Computed properties of HfZr2Rh2NiAl3 (Amm2)

The starting structure is a calculated one from the Open Quantum Materials Database.

The geometry is from r2SCAN (our DFT code, 500 eV cutoff) under symmetry constraints. Single-point runs followed with the hybrid HSE06 (our DFT code). Values from PBEsol (our DFT code) and the machine-learned potential MACE-MPA-0 follow a separate relaxation.

Computing times, on virtual CPUs of a shared AMD EPYC server
Method | k-points | One run
r2SCAN (our DFT code) | 9×5×5 | 1.8 min on 1 CPU
r2SCAN (VASP) | 9×5×5 | not given
PBEsol (our DFT code) | 9×5×5 | 61 s on 1 CPU
r2SCAN+rVV10 (our DFT code) | 9×5×5 | 62 s on 1 CPU
HSE06 (our DFT code) | 9×5×5 | 1.9 min on 6 CPUs
MACE-MPA-0 | n/a | under 1 s on 1 CPU
One run is the wall time to compute the 9-atom cell from scratch, at fixed geometry with those k-points, plus any analysis of its bands, orbitals and charges, which differs between methods.

The properties listed below are for a state with no moment on Ni. HSE06 tends to make a metal's bands too wide and its moments too large, so a GGA is often nearer to measurement. The density of states is a broadened average over interpolated bands, and can be 20% or more from the value at the Fermi level itself.

{"space_group": "Amm2 (No. 38)", "abc_angstrom": [3.474, 12.175, 7.064], "angles": [90, 90, 90], "sites": [["Al", "2b", 0.5, 0, 0.3527], ["Al", "4e", 0.5, 0.378, 0.2206], ["Ni", "2a", 0, 0, 0.599], ["Zr", "4d", 0, 0.2035, 0.3939], ["Rh", "4e", 0.5, 0.1653, 0.097], ["Hf", "2a", 0, 0, 0.0034]]}

At 0 K, PBEsol finds no imaginary vibration at the zone centre, though MACE-MPA-0 finds it unstable, with imaginary vibration in a supercell of 36 atoms (down to 59i cm⁻¹).

Formation energy (eV/atom): r2SCAN gives −0.846, PBEsol gives −0.796, MACE-MPA-0 gives −0.801
Volume per atom (Å³): r2SCAN gives 16.60, PBEsol gives 16.33, MACE-MPA-0 gives 16.66
Bulk modulus (GPa): PBEsol gives 159, MACE-MPA-0 gives 148
Density of states at E_F (states/eV per atom): r2SCAN gives 0.48, HSE06 gives 0.38, PBEsol gives 0.53
Highest phonon at Γ (cm⁻¹): PBEsol gives 318, MACE-MPA-0 gives 302

It has no band gap in r2SCAN. It has none in HSE06 either.